Relaxed structures: SnSi2Ge3

The amount of Sb in SnSi2Ge3 was varied, by putting it in place of one Ge atom (next to 3 Si and 1 Sn) in cells of 24 and 12 atoms. In each cell the atoms and the lattice relaxed.

Sb substituting for Ge (next to 3 Si and 1 Sn) in SnSi2Ge3 (P3m1), 8.33% Sb, relaxed in PBEsol (GPAW):
{"group": "P3m1", "cell": {"a": 8.191, "c": 9.976}, "sites": [["Ge", "1b", "1/3", "2/3", 0.1003], ["Ge", "1c", "2/3", "1/3", 0.4176], ["Ge", "3d", 0.1672, 0.3343, 0.4116], ["Ge", "3d", 0.3408, 0.1704, 0.1029], ["Ge", "3d", 0.5013, 0.0025, 0.7335], ["Sb", "1a", 0, 0, 0.7351], ["Si", "1b", "1/3", "2/3", 0.3401], ["Si", "1c", "2/3", "1/3", 0.6588], ["Si", "3d", 0.1766, 0.3532, 0.653], ["Si", "3d", 0.3354, 0.1677, 0.3435], ["Sn", "1a", 0, 0, 0.0196], ["Sn", "3d", 0.002, 0.501, 0.9984]]}

Sb substituting for Ge (next to 3 Si and 1 Sn) in SnSi2Ge3 (P3m1), 16.7% Sb, relaxed in PBEsol (GPAW):
12
Lattice="2.0487 -3.5485 0 -4.0974 0 0 0 0 -20.4748" pbc="T T T"
Sn 0 0 -20.409
Ge 0 0 -17.762
Si -2.049 -1.183 -17.033
Ge -2.049 -1.183 -14.613
Si 0 -2.366 -13.887
Ge 0 -2.366 -11.486
Sn 0 0 -10.495
Sb 0 0 -7.542
Si -2.049 -1.183 -6.44
Ge -2.049 -1.183 -4.031
Si 0 -2.366 -3.332
Ge 0 -2.366 -0.937
